Relaxed structures: NaAuPb

In NaAuPb, a fraction x of the Au atoms was replaced by Pd. Every composition used one cell of 12 atoms with 4 of these sites, and the atoms and the lattice relaxed.

NaAuPb (Fmmm), relaxed in PBEsol:
{"group": "Fmmm", "cell": {"a": 5.606, "b": 9.828, "c": 10.476}, "sites": [["Au", "8f", 0.25, 0.25, 0.25], ["Na", "8h", 0, 0.1657, 0], ["Pb", "8i", 0, 0, 0.3433]]}

Na2PdAuPb2 (F222), relaxed in PBEsol:
{"group": "F222", "cell": {"a": 5.627, "b": 9.374, "c": 10.384}, "sites": [["Au", "4c", 0.25, 0.25, 0.25], ["Na", "8f", 0, 0.1686, 0], ["Pb", "8g", 0, 0, 0.3422], ["Pd", "4d", 0.25, 0.25, 0.75]]}

NaPdPb (Fmmm), relaxed in PBEsol:
{"group": "Fmmm", "cell": {"a": 5.666, "b": 9.029, "c": 10.271}, "sites": [["Na", "8h", 0, 0.1709, 0], ["Pb", "8i", 0, 0, 0.3378], ["Pd", "8f", 0.25, 0.25, 0.25]]}
